Relaxed structures: In5Br4I

Shear strain was applied to In5Br4I between [001] and [010]. The strain is the decrease of the right angle between them, in hundredths of a radian. Indices refer to the conventional cell of the ordered crystal (C2/m). On the cubic axes of the simpler crystal in which Br and I aren't told apart, [001] is of the type <111> and [010] is of the type <110>. Only the atoms relaxed in the strained cells.

In5Br4I (C2/m), relaxed in WC (SIESTA):
{"group": "C2/m", "cell": {"a": 15.296, "b": 4.654, "c": 11.333, "beta": 119.28}, "sites": [["Br", "4i", 0.0883, 0.5, 0.8869], ["Br", "4i", 0.2054, 0, 0.2895], ["I", "2c", 0, 0, 0.5], ["In", "2a", 0, 0, 0], ["In", "4i", 0.1119, 0.5, 0.3975], ["In", "4i", 0.2033, 0, 0.8152]]}

In5Br4I (C2/m), +1.2% shear strain between [001] and [010], relaxed in r2SCAN (VASP):
{"group": "P-1", "cell": {"a": 4.741, "b": 8.106, "c": 10.592, "alpha": 97.43, "beta": 102.41, "gamma": 106.67}, "sites": [["Br", "2i", 0.0781, 0.8733, 0.2836], ["Br", "2i", 0.2964, 0.7146, 0.8787], ["I", "1h", 0.5, 0.5, 0.5], ["In", "1a", 0, 0, 0], ["In", "2i", 0.2166, 0.8296, 0.6036], ["In", "2i", 0.3878, 0.5893, 0.1858]]}

In5Br4I (C2/m), +1.2% shear strain between [001] and [010], relaxed in PBEsol (GPAW):
{"group": "P-1", "cell": {"a": 4.626, "b": 7.947, "c": 10.306, "alpha": 97.63, "beta": 102.45, "gamma": 106.58}, "sites": [["Br", "2i", 0.084, 0.8786, 0.289], ["Br", "2i", 0.298, 0.7105, 0.886], ["I", "1h", 0.5, 0.5, 0.5], ["In", "1a", 0, 0, 0], ["In", "2i", 0.2138, 0.8258, 0.6025], ["In", "2i", 0.3889, 0.5916, 0.1854]]}

In5Br4I (C2/m), +1.2% shear strain between [001] and [010], relaxed in WC (SIESTA):
{"group": "P-1", "cell": {"a": 4.652, "b": 7.983, "c": 10.353, "alpha": 97.62, "beta": 102.46, "gamma": 106.6}, "sites": [["Br", "2i", 0.0841, 0.8788, 0.2895], ["Br", "2i", 0.2984, 0.7101, 0.8869], ["I", "1h", 0.5, 0.5, 0.5], ["In", "1a", 0, 0, 0], ["In", "2i", 0.2143, 0.8262, 0.6024], ["In", "2i", 0.3883, 0.5916, 0.1849]]}

In5Br4I (C2/m), +2.4% shear strain between [001] and [010], relaxed in r2SCAN (VASP):
{"group": "P-1", "cell": {"a": 4.741, "b": 8.093, "c": 10.571, "alpha": 97.67, "beta": 101.92, "gamma": 106.36}, "sites": [["Br", "2i", 0.0777, 0.8731, 0.2835], ["Br", "2i", 0.2961, 0.7147, 0.8784], ["I", "1h", 0.5, 0.5, 0.5], ["In", "1a", 0, 0, 0], ["In", "2i", 0.2168, 0.8297, 0.6035], ["In", "2i", 0.3882, 0.5892, 0.1857]]}

In5Br4I (C2/m), +2.4% shear strain between [001] and [010], relaxed in PBEsol (GPAW):
{"group": "P-1", "cell": {"a": 4.627, "b": 7.934, "c": 10.286, "alpha": 97.88, "beta": 101.96, "gamma": 106.28}, "sites": [["Br", "2i", 0.0842, 0.8785, 0.289], ["Br", "2i", 0.2977, 0.7106, 0.8859], ["I", "1h", 0.5, 0.5, 0.5], ["In", "1a", 0, 0, 0], ["In", "2i", 0.2134, 0.8258, 0.6024], ["In", "2i", 0.3892, 0.5915, 0.1853]]}

In5Br4I (C2/m), +2.4% shear strain between [001] and [010], relaxed in WC (SIESTA):
{"group": "P-1", "cell": {"a": 4.652, "b": 7.97, "c": 10.333, "alpha": 97.86, "beta": 101.97, "gamma": 106.29}, "sites": [["Br", "2i", 0.0841, 0.8787, 0.2894], ["Br", "2i", 0.2981, 0.7101, 0.8867], ["I", "1h", 0.5, 0.5, 0.5], ["In", "1a", 0, 0, 0], ["In", "2i", 0.2141, 0.8262, 0.6023], ["In", "2i", 0.3886, 0.5916, 0.1848]]}

In5Br4I (C2/m), +3.6% shear strain between [001] and [010], relaxed in r2SCAN (VASP):
{"group": "P-1", "cell": {"a": 4.742, "b": 8.08, "c": 10.551, "alpha": 97.92, "beta": 101.43, "gamma": 106.05}, "sites": [["Br", "2i", 0.0771, 0.8728, 0.2832], ["Br", "2i", 0.2957, 0.7148, 0.878], ["I", "1h", 0.5, 0.5, 0.5], ["In", "1a", 0, 0, 0], ["In", "2i", 0.217, 0.8299, 0.6034], ["In", "2i", 0.3885, 0.589, 0.1856]]}

In5Br4I (C2/m), +3.6% shear strain between [001] and [010], relaxed in PBEsol (GPAW):
{"group": "P-1", "cell": {"a": 4.627, "b": 7.921, "c": 10.266, "alpha": 98.12, "beta": 101.47, "gamma": 105.97}, "sites": [["Br", "2i", 0.0842, 0.8784, 0.2888], ["Br", "2i", 0.2973, 0.7106, 0.8857], ["I", "1h", 0.5, 0.5, 0.5], ["In", "1a", 0, 0, 0], ["In", "2i", 0.2131, 0.8259, 0.6023], ["In", "2i", 0.3896, 0.5915, 0.1852]]}

In5Br4I (C2/m), +3.6% shear strain between [001] and [010], relaxed in WC (SIESTA):
{"group": "P-1", "cell": {"a": 4.652, "b": 7.957, "c": 10.313, "alpha": 98.11, "beta": 101.48, "gamma": 105.98}, "sites": [["Br", "2i", 0.0841, 0.8785, 0.2893], ["Br", "2i", 0.2979, 0.7102, 0.8865], ["I", "1h", 0.5, 0.5, 0.5], ["In", "1a", 0, 0, 0], ["In", "2i", 0.2138, 0.8264, 0.6023], ["In", "2i", 0.3887, 0.5915, 0.1846]]}
